Computed properties of Hf2ZrTe3S2Se (Cm)

This crystal was built from Hf2ZrS5Se (Cm; itself made from HfS2 by substitution) by replacing 60% of the S by Te in an ordered pattern.

The geometry is from r2SCAN+D3(BJ) (our DFT code, 500 eV cutoff) under symmetry constraints. Single-point runs followed with LDA (Quantum ESPRESSO). Values from the hybrid HSE06+D3(BJ) (our DFT code) and rVV10 (our DFT code) follow a separate relaxation.

Computing times, on virtual CPUs of a shared AMD EPYC server
Method | k-points | One run
r2SCAN+D3(BJ) (our DFT code) | 8×8×4 | 2.4 min on 2 CPUs
r2SCAN+D3(BJ) (VASP) | 8×8×4 | not given
rVV10 (our DFT code) | 8×8×4 | 2.9 min on 1 CPU
LDA (Quantum ESPRESSO) | 8×8×4 | not given
r2SCAN+D3(BJ)-ATM (our DFT code) | 8×8×4 | 98 s on 2 CPUs
HSE06+D3(BJ) (our DFT code) | 8×8×4 | 87 s on 12 CPUs
One run is the wall time to compute the 9-atom cell from scratch, at fixed geometry with those k-points, plus any analysis of its bands, orbitals and charges, which differs between methods.

The formation energy's elemental references include the S8 molecule. HSE06+D3(BJ) (our DFT code): In tests on layered crystals, this functional made a layer's own lattice about 1% too small, and put the layers about 3% too close. HSE06+D3(BJ) tends to make a metal's bands too wide and its moments too large, so a GGA is often nearer to measurement. The density of states is a broadened average over interpolated bands, and can be 20% or more from the value at the Fermi level itself.

data_Hf2ZrTe3S2Se
_symmetry_space_group_name_H-M 'Cm'
_symmetry_Int_Tables_number 8
_cell_length_a 14.465
_cell_length_b 3.824
_cell_length_c 9.667
_cell_angle_alpha 90
_cell_angle_beta 110
_cell_angle_gamma 90
loop_
_atom_site_label
_atom_site_fract_x
_atom_site_fract_y
_atom_site_fract_z
Te1 0.5368 0 0.8006
S1 0.4862 0 0.1691
Te2 0.2147 0 0.149
Te3 0.1171 0 0.5191
S2 0.8449 0 0.5042
Se1 0.8071 0 0.853
Zr1 0.9994 0 0.0035
Hf1 0.6666 0 0.3342
Hf2 0.3273 0 0.6674

Its r2SCAN+D3(BJ) energy of mixing from Hf2ZrS5Se and Hf2ZrTe5Se in the Cm structure is +14 meV/atom.

Property | r2SCAN+D3(BJ) | HSE06+D3(BJ) | rVV10 | LDA
Formation energy (eV/atom) | −1.377 | −1.360 | −1.158 | n/a
Volume per atom (Å³) | 27.91 | 25.74 | 28.34 | n/a
Density of states within 0.4 eV of E_F (states/eV per atom) | 0.17 | 0.13 | 0.23 | 0.23

It has no band gap in r2SCAN+D3(BJ), and the states at the Fermi level are mainly Hf d and Zr d. It has none in HSE06+D3(BJ) either.